Trigonal PbGe8C7 from first principles

PbGe8C7 was derived from SnGe8C7 (P3m1; itself made from Ge by substitution) by replacing Sn by Pb.

Method
Structure relaxed by r2SCAN+rVV10 in the program VASP.

Computing times, on virtual CPUs of a shared AMD EPYC server
Method | k-points | One run
r2SCAN+rVV10 (VASP) | 11×11×1 | not given
MS1 (VASP) | 11×11×1 | not given
r2SCAN (GPAW) | 11×11×1 | 6.8 min on 2 CPUs
One run is the wall time to compute the 16-atom cell from scratch, at fixed geometry with those k-points, plus any analysis of its bands, orbitals and charges, which differs between methods.

A machine-learned potential finds that this structure, once disturbed, distorts and gains at least 165 meV per atom. The formation energy's elemental references include diamond-cubic C. The density of states is a broadened average over interpolated bands, and can be 20% or more from the value at the Fermi level itself. The k-mesh alone can make changes of about 3% in the density of states, so its trend here is hardly resolved.

Structure
The crystal is trigonal, P3m1 (No. 156), with a = 3.130 Å, c = 27.214 Å. Its sites are C 1a (0, 0, 0.2568), 1a (0, 0, 0.0607), 1b (1/3, 2/3, 0.1592), 1c (2/3, 1/3, 0.3533), 1a (0, 0, 0.0052), 1b (1/3, 2/3, 0.6775), 1c (2/3, 1/3, 0.9849); Ge 1a (0, 0, 0.1848), 1c (2/3, 1/3, 0.2829), 1b (1/3, 2/3, 0.0871), 1a (0, 0, 0.7045), 1a (0, 0, 0.7983), 1a (0, 0, 0.5235), 1c (2/3, 1/3, 0.9113), 1b (1/3, 2/3, 0.6054); Pb 1a (0, 0, 0.4045).

Properties
Method | Formation energy (eV/atom) | Volume per atom (Å³) | Density of states within 0.4 eV of E_F (states/eV per atom)
r2SCAN+rVV10 | 0.815 | 14.43 | 0.20

It has no band gap in r2SCAN+rVV10, and the states at the Fermi level are mainly Ge p and C p. The hybrid HSE06 in the program VASP has no result, as it failed a test of convergence. The tight-binding model GFN1-xTB has no result, as it relaxes the crystal to another structure.

Stability
In r2SCAN+rVV10 it is unstable against its elements.